Relaxed structures: SiGe

In SiGe, every Si atom was replaced by Ti, Sn or Ta. Each began in the structure of SiGe, and the atoms and the lattice relaxed within its symmetry.

TaGe (F-43m), unstable to distortion according to a learned potential, relaxed in PBEsol (VASP):
{"group": "F-43m", "cell": {"a": 5.779}, "sites": [["Ge", "4d", 0.25, 0.25, 0.75], ["Ta", "4a", 0, 0, 0]]}
